Relaxed structures: SrMg3Ag2

One point defect at a time was put into SrMg3Ag2: Sr vacancy; H interstitial; N interstitial. The perfect cell has 36 atoms. Its lattice was held, and the atoms relaxed.

A neutral Sr vacancy in SrMg3Ag2 (P6/mmm), 36-atom cell, relaxed in r2SCAN:
{"group": "R-3m", "cell": {"a": 10.47, "c": 27.485}, "sites": [["Ag", "18f", 0, 0.3407, 0], ["Ag", "18g", 0, 0.3404, 0.5], ["Mg", "18h", 0.0003, 0.5002, 0.9154], ["Mg", "18h", 0.0007, 0.5004, 0.586], ["Mg", "18h", 0.0012, 0.5006, 0.2509], ["Sr", "3b", 0, 0, 0.5], ["Sr", "6c", 0, 0, 0.1669], ["Sr", "6c", 0, 0, 0.3338]]}

A neutral Sr vacancy in SrMg3Ag2 (P6/mmm), 36-atom cell, relaxed in PBEsol:
{"group": "R-3m", "cell": {"a": 10.367, "c": 27.258}, "sites": [["Ag", "18f", 0, 0.3468, 0], ["Ag", "18g", 0, 0.3438, 0.5], ["Mg", "18h", 0.0006, 0.5003, 0.9141], ["Mg", "18h", 0.0013, 0.5006, 0.2512], ["Mg", "18h", 0.0021, 0.501, 0.5871], ["Sr", "3b", 0, 0, 0.5], ["Sr", "6c", 0, 0, 0.1667], ["Sr", "6c", 0, 0, 0.3341]]}

A neutral H interstitial in SrMg3Ag2 (P6/mmm), 36-atom cell, relaxed in r2SCAN:
{"group": "C2", "cell": {"a": 18.135, "b": 10.47, "c": 10.976, "beta": 123.42}, "sites": [["Ag", "4c", 0.084, 0.0851, 0.25], ["Ag", "4c", 0.0842, 0.9171, 0.7504], ["Ag", "4c", 0.0849, 0.5857, 0.7502], ["Ag", "4c", 0.0852, 0.4079, 0.2539], ["Ag", "4c", 0.2492, 0.0822, 0.7505], ["Ag", "4c", 0.2496, 0.9203, 0.2488], ["H", "2a", 0, 0.638, 0], ["Mg", "2a", 0, 0.2528, 0], ["Mg", "2b", 0, 0.7505, 0.5], ["Mg", "4c", 0.0807, 0.5059, 0.999], ["Mg", "4c", 0.0826, 0.9999, 0.4981], ["Mg", "4c", 0.0832, 0.5015, 0.4981], ["Mg", "4c", 0.0837, 0.0041, 0.9987], ["Mg", "4c", 0.1687, 0.2492, 0.5057], ["Mg", "4c", 0.1714, 0.7537, 0.0014], ["Mg", "4c", 0.2489, 0.5031, 0.0001], ["Mg", "4c", 0.25, 0.9999, 0.5001], ["Sr", "4c", 0.0806, 0.7476, 0.2422], ["Sr", "4c", 0.0823, 0.253, 0.7497], ["Sr", "4c", 0.2491, 0.2526, 0.25]]}

A neutral H interstitial in SrMg3Ag2 (P6/mmm), 36-atom cell, relaxed in PBEsol:
{"group": "C2", "cell": {"a": 17.955, "b": 10.367, "c": 10.88, "beta": 123.37}, "sites": [["Ag", "4c", 0.0843, 0.0856, 0.2501], ["Ag", "4c", 0.0844, 0.9169, 0.7503], ["Ag", "4c", 0.0852, 0.5854, 0.7501], ["Ag", "4c", 0.0852, 0.4082, 0.2534], ["Ag", "4c", 0.249, 0.0814, 0.7503], ["Ag", "4c", 0.2497, 0.9206, 0.249], ["H", "2a", 0, 0.6428, 0], ["Mg", "2a", 0, 0.2525, 0], ["Mg", "2b", 0, 0.7505, 0.5], ["Mg", "4c", 0.0808, 0.5055, 0.9988], ["Mg", "4c", 0.0825, 0, 0.4977], ["Mg", "4c", 0.083, 0.5015, 0.4977], ["Mg", "4c", 0.0835, 0.0036, 0.9984], ["Mg", "4c", 0.1688, 0.2494, 0.5057], ["Mg", "4c", 0.1703, 0.7529, 0.0017], ["Mg", "4c", 0.249, 0.5023, 0], ["Mg", "4c", 0.2499, 0.5001, 0.4997], ["Sr", "4c", 0.0808, 0.748, 0.2427], ["Sr", "4c", 0.0825, 0.2528, 0.7499], ["Sr", "4c", 0.2492, 0.2524, 0.2497]]}

A neutral N interstitial in SrMg3Ag2 (P6/mmm), 36-atom cell, relaxed in r2SCAN:
37
Lattice="-9.0674 5.2351 0 -9.0674 -5.2351 0 6.0449 0 9.1617" pbc="T T T"
Ag -3.035 -1.59 0.018
Ag -8.927 1.812 0.018
Ag -6.089 -3.504 0.094
Ag -9.057 -1.79 0.094
Sr -12.094 -0.007 0.124
Sr -6.071 -0.045 0.069
Sr -0.01 -0.017 0.065
Ag -3.04 1.68 0.061
Ag -6.092 3.442 0.061
Mg -4.224 -3.037 2.329
Mg -9.586 0.059 2.329
N -11.586 0.873 2.338
Mg -4.581 2.536 2.321
Mg -10.556 -2.787 2.371
Mg -7.53 -2.571 2.352
Mg -15.271 -0.065 2.371
Mg -3.113 -0.076 2.368
Mg -7.577 2.501 2.368
Mg -10.563 2.645 2.371
Ag -6.056 -3.453 4.608
Ag -9.029 -1.736 4.608
Sr -12.082 0.013 4.566
Sr -6.069 -0.041 4.642
Ag -3.093 1.702 4.631
Ag -6.047 3.408 4.631
Ag -3.084 -1.631 4.702
Sr -0.018 -0.03 4.653
Ag -8.938 1.749 4.702
Mg 3.02 0.005 6.842
Mg -1.506 2.618 6.842
Mg -7.562 -2.628 6.946
Mg -1.514 -2.623 6.918
Mg -4.535 2.615 6.948
Mg -4.537 -2.63 6.95
Mg -9.077 -0.009 6.95
Mg -3.038 0.006 7.001
Mg -7.544 2.607 7.001

A neutral N interstitial in SrMg3Ag2 (P6/mmm), 36-atom cell, relaxed in PBEsol:
37
Lattice="-8.9777 5.1833 0 -8.9777 -5.1833 0 5.9851 0 9.0861" pbc="T T T"
Ag -3 -1.573 0.022
Ag -8.84 1.799 0.022
Ag -6.045 -3.465 0.087
Ag -8.956 -1.784 0.087
Sr -11.974 -0.006 0.114
Sr -6.007 -0.039 0.067
Sr -0.01 -0.017 0.069
Ag -3 1.646 0.061
Ag -6.052 3.408 0.061
Mg -4.206 -2.996 2.302
Mg -7.435 -2.512 2.334
Mg -9.469 0.043 2.302
N -11.493 0.827 2.316
Mg -4.519 2.54 2.296
Mg -10.445 -2.755 2.358
Mg -15.119 -0.056 2.358
Mg -3.092 -0.074 2.351
Mg -7.496 2.469 2.351
Mg -10.461 2.614 2.353
Sr -11.963 0.013 4.532
Ag -5.998 -3.401 4.577
Ag -8.924 -1.712 4.577
Sr -6.005 -0.034 4.606
Sr -0.017 -0.03 4.612
Ag -3.071 1.675 4.596
Ag -5.991 3.361 4.596
Ag -3.061 -1.622 4.657
Ag -8.852 1.722 4.657
Mg -1.501 -2.6 6.844
Mg 2.991 0.003 6.777
Mg -1.493 2.592 6.777
Mg -7.486 -2.6 6.9
Mg -4.493 -2.604 6.897
Mg -8.986 -0.01 6.897
Mg -3.006 0.003 6.947
Mg -7.472 2.582 6.947
Mg -4.49 2.59 6.9
